Relaxed structures: NaOH

A uniaxial stress strained NaOH along [001]. Positive strain is tensile. The atoms and the rest of the lattice relaxed, so that the only stress is the imposed one.

NaOH (P21/m), unstable to distortion according to a learned potential, relaxed in PBE (VASP):
{"group": "P2_1/m", "cell": {"a": 3.436, "b": 3.421, "c": 5.977, "beta": 106.47}, "sites": [["H", "2e", 0.0472, 0.75, 0.5982], ["Na", "2e", 0.3354, 0.75, 0.1748], ["O", "2e", 0.1378, 0.75, 0.768]]}

NaOH (P21/m), -1.6% uniaxial strain along [001], relaxed in PBE (VASP):
{"group": "P2_1/m", "cell": {"a": 3.439, "b": 3.425, "c": 5.871, "beta": 106.08}, "sites": [["H", "2e", 0.0465, 0.75, 0.5928], ["Na", "2e", 0.3335, 0.75, 0.177], ["O", "2e", 0.1416, 0.75, 0.7651]]}

NaOH (P21/m), -0.8% uniaxial strain along [001], relaxed in PBE (VASP):
{"group": "P2_1/m", "cell": {"a": 3.438, "b": 3.423, "c": 5.918, "beta": 106.29}, "sites": [["H", "2e", 0.0474, 0.75, 0.5951], ["Na", "2e", 0.3346, 0.75, 0.176], ["O", "2e", 0.1393, 0.75, 0.7664]]}

NaOH (P21/m), +0.8% uniaxial strain along [001], relaxed in PBE (VASP):
{"group": "P2_1/m", "cell": {"a": 3.435, "b": 3.42, "c": 6.01, "beta": 106.54}, "sites": [["H", "2e", 0.4486, 0.25, 0.3998], ["Na", "2e", 0.1628, 0.25, 0.8259], ["O", "2e", 0.3659, 0.25, 0.2309]]}

NaOH (P21/m), +1.6% uniaxial strain along [001], relaxed in PBE (VASP):
{"group": "P2_1/m", "cell": {"a": 3.434, "b": 3.419, "c": 6.041, "beta": 106.15}, "sites": [["H", "2e", 0.4459, 0.25, 0.3973], ["Na", "2e", 0.1647, 0.25, 0.8269], ["O", "2e", 0.3629, 0.25, 0.2295]]}

NaOH (P21/m), +1.6% uniaxial strain along [001], other dimensions held, relaxed in PBE (VASP):
{"group": "P2_1/m", "cell": {"a": 3.44, "b": 3.421, "c": 6.054, "beta": 106.37}, "sites": [["H", "2e", 0.4467, 0.25, 0.3968], ["Na", "2e", 0.1638, 0.25, 0.8271], ["O", "2e", 0.3643, 0.25, 0.2293]]}
